Relaxed structures: HfTiSe2Te2

In a sheet of HfTiSe2Te2, every Ti atom was replaced by V, Sn or W. Each began in the structure of HfTiSe2Te2, and the atoms and the in-plane lattice relaxed within its symmetry.

A sheet of HfTiSe2Te2, relaxed in r2SCAN (VASP):
6
Lattice="3.7858 0 0 0 6.5542 0 0 0 16.3727" pbc="T T F"
Te 0 2.148 6.543
Te 1.893 5.496 6.568
Ti 0 0.008 8.348
Hf 1.893 3.274 8.416
Se 1.893 1.027 9.765
Se 0 4.432 9.829

A sheet of HfTiSe2Te2, relaxed in PBEsol (VASP):
6
Lattice="3.6737 0 0 0 6.3998 0 0 0 16.3727" pbc="T T F"
Te 0 2.085 6.503
Te 1.837 5.369 6.534
Ti 0 0.003 8.355
Hf 1.837 3.198 8.41
Se 1.837 1.003 9.802
Se 0 4.342 9.867

A sheet of HfVSe2Te2, spin-polarized, relaxed in r2SCAN (VASP):
6
Lattice="3.7139 0 0 0 6.4311 0 0 0 16.3353" pbc="T T F"
Te 0 2.128 6.479
Te 1.857 5.414 6.532
V 0 0.012 8.334
Hf 1.857 3.205 8.422
Se 1.857 0.973 9.757
Se 0 4.345 9.846

A sheet of HfSnSe2Te2, relaxed in r2SCAN (VASP):
6
Lattice="3.8575 0 0 0 7.0118 0 0 0 16.403" pbc="T T F"
Te 1.929 5.607 6.54
Te 0 2.499 6.577
Sn 0 0.079 8.162
Hf 1.929 3.501 8.594
Se 1.929 1.159 9.812
Se 0 4.684 9.895

A sheet of HfWSe2Te2, unstable to distortion according to a learned potential, relaxed in r2SCAN (VASP):
6
Lattice="3.6546 0 0 0 6.3239 0 0 0 16.3845" pbc="T T F"
Te 0 2.086 6.468
Te 1.827 5.285 6.537
W 0 0.056 8.301
Hf 1.827 3.146 8.433
Se 1.827 0.954 9.872
Se 0 4.283 9.91

A sheet of HfSnSe2Te2, held on the lattice of HfTiSe2Te2, relaxed in r2SCAN (VASP):
6
Lattice="3.7856 0 0 0 6.5541 0 0 0 16.3727" pbc="T T F"
Te 1.893 5.287 6.416
Te 0 2.319 6.51
Sn 0 0.026 8.208
Hf 1.893 3.291 8.524
Se 1.893 1.08 9.875
Se 0 4.381 9.938

A sheet of HfSnSe2Te2, held on the lattice of HfTiSe2Te2, relaxed in PBEsol (VASP):
6
Lattice="3.6741 0 0 0 6.3988 0 0 0 16.3727" pbc="T T F"
Te 1.837 5.124 6.344
Te 0 2.274 6.474
Sn 0 0.019 8.232
Hf 1.837 3.225 8.517
Se 1.837 1.079 9.921
Se 0 4.276 9.982
